Relaxed structures: Cs

The crystal structure of Cs was changed from bcc to hcp or fcc. The composition was held, and the atoms and the lattice relaxed within each structure's symmetry.

Cs (Im-3m), unstable to distortion according to a learned potential, relaxed in r2SCAN (VASP):
{"group": "Im-3m", "cell": {"a": 6.248}, "sites": [["Cs", "2a", 0, 0, 0]]}

Cs (Im-3m), unstable to distortion according to a learned potential, relaxed in PBE+D3(BJ) (CP2K):
{"group": "Im-3m", "cell": {"a": 6.149}, "sites": [["Cs", "2a", 0, 0, 0]]}

Cs (P63/mmc), relaxed in r2SCAN (VASP):
{"group": "P6_3/mmc", "cell": {"a": 5.61, "c": 9.084}, "sites": [["Cs", "2c", "1/3", "2/3", 0.25]]}

Cs (P63/mmc), relaxed in PBE+D3(BJ) (CP2K):
{"group": "P6_3/mmc", "cell": {"a": 5.502, "c": 8.913}, "sites": [["Cs", "2c", "1/3", "2/3", 0.25]]}

Cs (Fm-3m), relaxed in r2SCAN (VASP) (doubtful):
{"group": "Fm-3m", "cell": {"a": 7.89}, "sites": [["Cs", "4a", 0, 0, 0]]}

Cs (Fm-3m), relaxed in PBE (ABINIT):
{"group": "Fm-3m", "cell": {"a": 7.759}, "sites": [["Cs", "4a", 0, 0, 0]]}

Cs (Fm-3m), relaxed in PBE+D3(BJ) (CP2K):
{"group": "Fm-3m", "cell": {"a": 7.752}, "sites": [["Cs", "4a", 0, 0, 0]]}
